Computed properties of Rb4HfPtBr12 (P-3m1)

Rb4HfPtBr12 was derived from Rb4TiPtF12 (P-3m1; itself made from Cs2PtF6 by substitution) by replacing F by Br, then replacing Ti by Hf.

Method
We optimised the atoms and lattice with plane-wave PBEsol in GPAW, keeping the symmetry. We then ran the hybrid HSE06 (VASP) on the result. For comparison we relaxed it with the machine-learned potential SevenNet-0.

Computing times, on virtual CPUs of a shared server
Method | k-points | One run
PBEsol (GPAW) | 3×3×2 | 2.4 min on 4 CPUs
LAK (VASP) | 3×3×2 | not given
HSE06 (VASP) | 2×2×1 | not given
SevenNet-0 | n/a | under 1 s on 1 CPU
One run is the wall time to compute the 18-atom cell from scratch, at fixed geometry with those k-points, plus any analysis of its bands, orbitals and charges, which differs between methods.

Spin-orbit coupling is left out of the properties listed below, though the crystal holds Pt. The formation energy's elemental references include the Br2 molecule.

Structure
data_Rb4HfPtBr12
_symmetry_space_group_name_H-M 'P-3m1'
_symmetry_Int_Tables_number 164
_cell_length_a 7.345
_cell_length_b 7.345
_cell_length_c 12.821
_cell_angle_alpha 90
_cell_angle_beta 90
_cell_angle_gamma 120
loop_
_atom_site_label
_atom_site_fract_x
_atom_site_fract_y
_atom_site_fract_z
Br1 0.3328 0.1664 0.3826
Br2 0.1604 0.3209 0.1098
Hf1 0 0 0.5
Rb1 0.3333 0.6667 0.3956
Rb2 0.6667 0.3333 0.1085
Pt1 0 0 0

Properties
Property | Method and value
Band gap (eV) | PBEsol gives 1.38, HSE06 gives 2.49
Formation energy (eV/atom) | PBEsol gives −1.454, SevenNet-0 gives −1.439
Volume per atom (Å³) | PBEsol gives 33.28, SevenNet-0 gives 36.93
Harmonic-mean electron mass (m_e) | PBEsol gives 0.837

In PBEsol the gap is nearly direct; the valence edge is mainly Br p; the conduction edge is mainly Pt d and Br p. Local-orbital PBE in the program CP2K disagrees on the harmonic-mean electron mass, giving 1.054 m_e.

Stability
At 0 K, SevenNet-0 finds almost no stiffness against one strain.